Ba4ICl7 (Pm)

Ba4ICl7 was built from BaCl2 (Pnma) by replacing 12.5% of the Cl by I in an ordered pattern.

The DFT code relaxed the cell in LDA, with the DFT code's soft PAW datasets, plane waves to 420 eV, Gaussian smearing of 0.02 eV. A copy was also relaxed with the machine-learned potential PET-OMAD-S and r2SCAN.

Computing times, on virtual CPUs of a shared Intel Xeon (Granite Rapids) server
Method | k-points | Work | Runs | Total CPU time
LDA | 3×6×3 | 5 cells of 12 atoms, relaxed, some with phonons, elastic constants and permittivity | 301 | 7.7 h
r2SCAN | 3×6×3 | 5 cells of 12 atoms, relaxed, some with phonons, elastic constants and permittivity | 271 | 24 h
PET-OMAD-S | n/a | 5 cells of 12 atoms, relaxed, some with phonons and elastic constants | 426 | 3.8 min
This crystal was computed as one of a series. A total includes any relaxation, mostly from another method's geometry, and further runs for band edges, spin states, other properties or references, whose cells and meshes can differ.

Spin-orbit coupling is left out of the properties listed below, though the crystal holds I. The formation energy's elemental references include the I2 molecule.

Property | Method and value
Band gap (eV) | LDA gives 3.89, r2SCAN gives 4.75
Formation energy (eV/atom) | LDA gives −2.743, PET-OMAD-S gives −2.521
Volume per atom (Å³) | LDA gives 28.21, PET-OMAD-S gives 29.69, r2SCAN gives 31.09
Mean static permittivity | LDA gives 9.8, r2SCAN gives 10.8
Bulk modulus (GPa) | LDA gives 41, PET-OMAD-S gives 33, r2SCAN gives 33
Harmonic-mean electron mass (m_e) | LDA gives 0.604
Mean electronic permittivity | LDA gives 3.71, r2SCAN gives 3.21
Shear modulus (GPa) | LDA gives 15, PET-OMAD-S gives 12, r2SCAN gives 13

In LDA the gap is direct.

At 0 K, LDA finds no imaginary vibration at the zone centre.

The crystal is monoclinic (Pm). Its primitive cell in POSCAR format:
Ba4ICl7
1.0
7.8737 0 -0.0183
0 4.6294 0
-0.0223 0 9.2866
I Cl Ba
1 7 4
Direct
0.0343 0.25 0.1751
0.9678 0.75 0.8269
0.5312 0.25 0.332
0.4716 0.75 0.6715
0.3545 0.75 0.0641
0.6405 0.25 0.9298
0.8552 0.75 0.4354
0.1419 0.25 0.5658
0.2611 0.25 0.8668
0.7262 0.75 0.1234
0.7579 0.25 0.6231
0.2579 0.75 0.386